Relaxed structures: LaB6

Biaxial strain was applied to LaB6 in the (001) plane. Positive strain is tensile. The atoms and the rest of the lattice relaxed, so that the only stress is the imposed one.

LaB6 (Pm-3m), -0.8% biaxial strain in the (001) plane, relaxed in PBEsol (our DFT code):
{"group": "P4/mmm", "cell": {"a": 4.097, "c": 4.134}, "sites": [["B", "2h", 0.5, 0.5, 0.1995], ["B", "4o", 0.1994, 0.5, 0.5], ["La", "1a", 0, 0, 0]]}

LaB6 (Pm-3m), -0.8% biaxial strain in the (001) plane, relaxed in PBE (VASP):
{"group": "P4/mmm", "cell": {"a": 4.121, "c": 4.158}, "sites": [["B", "2h", 0.5, 0.5, 0.1996], ["B", "4o", 0.1995, 0.5, 0.5], ["La", "1a", 0, 0, 0]]}

LaB6 (Pm-3m), -1.6% biaxial strain in the (001) plane, relaxed in PBEsol (our DFT code):
{"group": "P4/mmm", "cell": {"a": 4.064, "c": 4.138}, "sites": [["B", "2h", 0.5, 0.5, 0.1994], ["B", "4o", 0.1992, 0.5, 0.5], ["La", "1a", 0, 0, 0]]}

LaB6 (Pm-3m), -1.6% biaxial strain in the (001) plane, relaxed in PBE (VASP):
{"group": "P4/mmm", "cell": {"a": 4.088, "c": 4.162}, "sites": [["B", "2h", 0.5, 0.5, 0.1995], ["B", "4o", 0.1993, 0.5, 0.5], ["La", "1a", 0, 0, 0]]}

LaB6 (Pm-3m), -2.4% biaxial strain in the (001) plane, relaxed in PBEsol (our DFT code):
{"group": "P4/mmm", "cell": {"a": 4.031, "c": 4.141}, "sites": [["B", "2h", 0.5, 0.5, 0.1992], ["B", "4o", 0.199, 0.5, 0.5], ["La", "1a", 0, 0, 0]]}

LaB6 (Pm-3m), -2.4% biaxial strain in the (001) plane, relaxed in PBE (VASP):
{"group": "P4/mmm", "cell": {"a": 4.054, "c": 4.165}, "sites": [["B", "2h", 0.5, 0.5, 0.1994], ["B", "4o", 0.199, 0.5, 0.5], ["La", "1a", 0, 0, 0]]}

LaB6 (Pm-3m), -2.4% biaxial strain in the (001) plane, relaxed in r2SCAN (our DFT code):
{"group": "P4/mmm", "cell": {"a": 4.053, "c": 4.163}, "sites": [["B", "2h", 0.5, 0.5, 0.1998], ["B", "4o", 0.1993, 0.5, 0.5], ["La", "1a", 0, 0, 0]]}

LaB6 (Pm-3m), -2.4% biaxial strain in the (001) plane, other dimensions held, relaxed in PBEsol (our DFT code):
{"group": "P4/mmm", "cell": {"a": 4.031, "c": 4.13}, "sites": [["B", "2h", 0.5, 0.5, 0.1992], ["B", "4o", 0.199, 0.5, 0.5], ["La", "1a", 0, 0, 0]]}

LaB6 (Pm-3m), -2.4% biaxial strain in the (001) plane, other dimensions held, relaxed in PBE (VASP):
{"group": "P4/mmm", "cell": {"a": 4.054, "c": 4.154}, "sites": [["B", "2h", 0.5, 0.5, 0.1993], ["B", "4o", 0.199, 0.5, 0.5], ["La", "1a", 0, 0, 0]]}
